Relaxed structures: Pt2Ni6Ge3Si5

One point defect at a time was put into Pt2Ni6Ge3Si5: Si vacancy (site 4 of 5); Ni vacancy (site 5 of 6). The perfect cell has 32 atoms. Its lattice was held, and the atoms relaxed.

Pt2Ni6Ge3Si5 (Pm), relaxed in r2SCAN+rVV10:
{"group": "Pm", "cell": {"a": 7.804, "b": 3.461, "c": 7.836, "beta": 95.68}, "sites": [["Ge", "1b", 0.2825, 0.5, 0.8688], ["Ge", "1b", 0.3803, 0.5, 0.3126], ["Ge", "1b", 0.8018, 0.5, 0.389], ["Ni", "1a", 0.0797, 0, 0.9012], ["Ni", "1a", 0.5967, 0, 0.4057], ["Ni", "1a", 0.9059, 0, 0.5994], ["Ni", "1b", 0.0985, 0.5, 0.4075], ["Ni", "1b", 0.4036, 0.5, 0.6009], ["Ni", "1b", 0.9119, 0.5, 0.0981], ["Pt", "1a", 0.4005, 0, 0.0944], ["Pt", "1b", 0.6075, 0.5, 0.9003], ["Si", "1a", 0.1028, 0, 0.2001], ["Si", "1a", 0.1978, 0, 0.607], ["Si", "1a", 0.6236, 0, 0.6894], ["Si", "1a", 0.7129, 0, 0.1276], ["Si", "1b", 0.8938, 0.5, 0.7979]]}

A neutral Si vacancy (site 4 of 5) in Pt2Ni6Ge3Si5 (Pm), 32-atom cell, relaxed in r2SCAN:
31
Lattice="0 6.9394 0 0.707 0 -7.7959 -7.8582 -3.4697 0.0801" pbc="T T T"
Ni -0.145 1.735 -7.06
Ni -0.117 5.205 -7.073
Ni -3.971 0.114 -7.004
Ni -3.971 3.356 -7.004
Si -5.608 1.735 -6.881
Ge -2.423 1.735 -6.234
Ge -2.532 5.205 -6.242
Si -0.439 0.017 -5.544
Si -0.439 3.453 -5.544
Si -5.014 -0.062 -4.94
Si -5.014 3.531 -4.94
Pt -6.623 1.735 -4.653
Pt -6.631 -1.735 -4.597
Ni -2.789 -0.004 -4.639
Ni -2.789 3.474 -4.639
Ni -4.48 -1.735 -3.056
Pt -0.492 -0.008 -3.123
Ni -4.459 1.735 -3.102
Pt -0.492 3.478 -3.123
Ge -2.207 1.735 -2.959
Ge -2.226 5.205 -2.939
Ge -6.645 1.735 -2.154
Ge -6.671 -1.735 -2.017
Si -4.677 0.009 -1.453
Si -4.677 3.461 -1.453
Si -1.48 0.003 -0.777
Ni -3.107 1.735 -0.772
Si -1.48 3.467 -0.777
Ni -3.156 5.205 -0.733
Ni -7.02 0.079 -0.553
Ni -7.02 3.391 -0.553

A neutral Si vacancy (site 4 of 5) in Pt2Ni6Ge3Si5 (Pm), 32-atom cell, relaxed in PBEsol:
31
Lattice="0 6.935 0 0.6749 0 -7.7521 -7.8149 -3.4675 0.0513" pbc="T T T"
Ni -3.965 0.089 -6.989
Ni -0.151 1.734 -7.044
Ni -3.965 3.378 -6.989
Ni -0.138 5.201 -7.046
Si -5.582 1.734 -6.875
Ge -2.445 1.734 -6.202
Ge -2.542 5.201 -6.203
Si -0.446 0.016 -5.531
Si -0.446 3.451 -5.531
Si -5.005 -0.06 -4.92
Si -5.005 3.528 -4.92
Pt -6.628 -1.734 -4.604
Ni -2.786 0 -4.609
Pt -6.616 1.734 -4.648
Ni -2.786 3.467 -4.609
Ni -4.47 -1.734 -3.085
Pt -0.485 -0.009 -3.106
Ni -4.449 1.734 -3.125
Pt -0.485 3.477 -3.106
Ge -2.198 1.734 -2.954
Ge -2.219 5.201 -2.938
Ge -6.63 1.734 -2.141
Ge -6.653 -1.734 -2.023
Si -4.647 0.009 -1.483
Si -4.647 3.459 -1.483
Si -1.493 0.001 -0.772
Ni -3.111 1.734 -0.776
Si -1.493 3.467 -0.772
Ni -3.16 5.201 -0.741
Ni -6.987 0.062 -0.548
Ni -6.987 3.406 -0.548

A neutral Si vacancy (site 4 of 5) in Pt2Ni6Ge3Si5 (Pm), 32-atom cell, relaxed in r2SCAN+rVV10:
31
Lattice="0 6.9226 0 0.6987 0 -7.7727 -7.8354 -3.4613 0.0737" pbc="T T T"
Ni -0.122 5.192 -7.055
Ni -3.962 0.106 -6.988
Ni -0.142 1.731 -7.046
Ni -3.962 3.356 -6.988
Si -5.592 1.731 -6.867
Ge -2.422 1.731 -6.217
Ge -2.528 5.192 -6.221
Si -0.444 0.017 -5.533
Si -0.444 3.445 -5.533
Si -5.003 -0.062 -4.93
Si -5.003 3.523 -4.93
Pt -6.62 -1.731 -4.592
Ni -2.783 -0.002 -4.623
Pt -6.611 1.731 -4.642
Ni -2.783 3.464 -4.623
Ni -4.469 -1.731 -3.059
Pt -0.488 -0.009 -3.113
Ni -4.449 1.731 -3.102
Pt -0.488 3.47 -3.113
Ge -2.201 1.731 -2.952
Ge -2.22 5.192 -2.932
Ge -6.629 1.731 -2.144
Ge -6.654 -1.731 -2.016
Si -4.666 0.008 -1.457
Si -4.666 3.453 -1.457
Si -1.481 0.003 -0.776
Ni -3.104 1.731 -0.771
Si -1.481 3.459 -0.776
Ni -3.151 5.192 -0.733
Ni -7.001 0.071 -0.549
Ni -7.001 3.391 -0.549

A neutral Ni vacancy (site 5 of 6) in Pt2Ni6Ge3Si5 (Pm), 32-atom cell, relaxed in r2SCAN:
31
Lattice="0 6.9394 0 0.707 0 -7.7959 -7.8582 -3.4697 0.0801" pbc="T T T"
Ni -0.157 1.688 -7.079
Ni -0.157 5.251 -7.079
Si -5.659 -1.723 -6.952
Ni -4.104 0 -7.02
Si -5.659 1.723 -6.952
Ni -4.072 3.47 -7.016
Ge -2.498 1.721 -6.219
Ge -2.498 5.218 -6.219
Si -0.487 3.47 -5.569
Si -0.528 0 -5.511
Si -4.998 0 -4.851
Si -4.982 3.47 -4.806
Pt -6.643 -1.73 -4.665
Pt -6.643 1.73 -4.665
Ni -2.797 0 -4.602
Ni -2.752 3.47 -4.648
Ni -4.433 -1.722 -3.107
Pt -0.448 0 -3.108
Ni -4.433 1.722 -3.107
Pt -0.46 3.47 -3.07
Ge -2.187 1.736 -2.943
Ge -2.187 5.203 -2.943
Ge -6.63 -1.646 -2.096
Ge -6.63 1.646 -2.096
Si -4.63 0 -1.477
Si -4.592 3.47 -1.509
Si -1.487 0 -0.808
Ni -3.122 1.733 -0.738
Si -1.401 3.47 -0.737
Ni -3.122 5.206 -0.738
Ni -6.995 3.47 -0.587

A neutral Ni vacancy (site 5 of 6) in Pt2Ni6Ge3Si5 (Pm), 32-atom cell, relaxed in PBEsol:
31
Lattice="0 6.935 0 0.6749 0 -7.7521 -7.8149 -3.4675 0.0513" pbc="T T T"
Ni -0.175 1.686 -7.054
Ni -0.175 5.249 -7.054
Ni -4.083 0 -7.007
Ni -4.059 3.468 -7.002
Si -5.639 -1.713 -6.946
Si -5.639 1.713 -6.946
Ge -2.518 1.721 -6.18
Ge -2.518 5.214 -6.18
Si -0.499 3.468 -5.554
Si -0.531 0 -5.489
Si -4.989 0 -4.836
Si -4.982 3.468 -4.796
Pt -6.639 -1.726 -4.663
Pt -6.639 1.726 -4.663
Ni -2.793 0 -4.569
Ni -2.758 3.468 -4.614
Ni -4.424 -1.72 -3.129
Pt -0.437 0 -3.085
Ni -4.424 1.72 -3.129
Pt -0.46 3.468 -3.067
Ge -2.18 1.733 -2.935
Ge -2.18 5.202 -2.935
Ge -6.612 -1.634 -2.084
Ge -6.612 1.634 -2.084
Si -4.585 0 -1.507
Si -4.574 3.468 -1.537
Si -1.502 0 -0.802
Ni -3.125 1.739 -0.738
Si -1.404 3.468 -0.737
Ni -3.125 5.196 -0.738
Ni -6.967 3.467 -0.594

A neutral Ni vacancy (site 5 of 6) in Pt2Ni6Ge3Si5 (Pm), 32-atom cell, relaxed in r2SCAN+rVV10:
31
Lattice="0 6.9226 0 0.6987 0 -7.7727 -7.8354 -3.4613 0.0737" pbc="T T T"
Ni -0.16 1.683 -7.061
Ni -0.16 5.24 -7.061
Ni -4.09 0 -7.004
Ni -4.061 3.461 -7.001
Si -5.646 -1.715 -6.939
Si -5.646 1.715 -6.939
Ge -2.496 1.717 -6.199
Ge -2.496 5.205 -6.199
Si -0.491 3.461 -5.557
Si -0.532 0 -5.497
Si -4.987 0 -4.84
Si -4.973 3.461 -4.798
Pt -6.632 -1.725 -4.655
Pt -6.632 1.725 -4.655
Ni -2.791 0 -4.585
Ni -2.749 3.461 -4.63
Ni -4.422 -1.718 -3.108
Pt -0.445 0 -3.097
Ni -4.422 1.718 -3.108
Pt -0.458 3.461 -3.063
Ge -2.182 1.732 -2.934
Ge -2.182 5.19 -2.934
Ge -6.612 -1.64 -2.091
Ge -6.612 1.64 -2.091
Si -4.618 0 -1.48
Si -4.583 3.461 -1.514
Si -1.49 0 -0.807
Ni -3.118 1.732 -0.736
Si -1.394 3.461 -0.736
Ni -3.118 5.191 -0.736
Ni -6.977 3.461 -0.59
